Monoclinic Ge11Sn3 from first principles

Ge11Sn3 was modelled from Ge11Si3 (Cm; itself made from Ge by substitution) by replacing Si by Sn.

Method
Our DFT code relaxed the cell in r2SCAN, with our DFT code's soft PAW datasets, plane waves to 500 eV, Gaussian smearing of 0.1 eV. A copy was also relaxed with PBEsol (our DFT code) and the machine-learned potential PET-OMAD-S.

Computing times, on virtual CPUs of a shared Intel Xeon (Granite Rapids) server
Method | k-points | One run
r2SCAN (our DFT code) | 8×8×3 | 3.1 min on 8 CPUs
r2SCAN (GPAW) | 8×8×3 | not given
PBEsol (our DFT code) | 8×8×3 | 2.7 min on 8 CPUs
r2SCAN+D3(BJ) (our DFT code) | 8×8×3 | 5.4 min on 8 CPUs
PET-OMAD-S | n/a | under 1 s on 1 CPU
One run is the wall time to compute the 14-atom cell from scratch, at fixed geometry with those k-points, plus any analysis of its bands, orbitals and charges, which differs between methods.

The density of states is a broadened average over interpolated bands, and can be 20% or more from the value at the Fermi level itself.

Structure
data_Ge11Sn3
_symmetry_space_group_name_H-M 'Cm'
_symmetry_Int_Tables_number 8
_cell_length_a 13.757
_cell_length_b 4.149
_cell_length_c 12.483
_cell_angle_alpha 90
_cell_angle_beta 95.79
_cell_angle_gamma 90
loop_
_atom_site_label
_atom_site_fract_x
_atom_site_fract_y
_atom_site_fract_z
Sn1 0.5742 0 0.2903
Sn2 0.8917 0 0.8141
Sn3 0.1756 0 0.9672
Ge1 0.9915 0 0.0061
Ge2 0.4601 0 0.1068
Ge3 0.2909 0 0.1512
Ge4 0.7607 0 0.2539
Ge5 0.0346 0 0.4057
Ge6 0.8583 0 0.4313
Ge7 0.3202 0 0.5311
Ge8 0.1462 0 0.5732
Ge9 0.6076 0 0.6723
Ge10 0.432 0 0.699
Ge11 0.7062 0 0.8477

Stability
At 0 K, PET-OMAD-S finds no imaginary vibration in a supercell of 56 atoms. In r2SCAN it is unstable against its elements.

Properties
Formation energy (eV/atom): r2SCAN gives 0.036, PBEsol gives 0.031, PET-OMAD-S gives 0.030
Volume per atom (Å³): r2SCAN gives 25.31, PBEsol gives 25.23, PET-OMAD-S gives 25.17
Bulk modulus (GPa): PET-OMAD-S gives 56
Density of states within 0.4 eV of E_F (states/eV per atom): r2SCAN gives 0.03, PBEsol gives 0.07

It has no band gap in r2SCAN, and the states at the Fermi level are mainly Ge p and Ge s.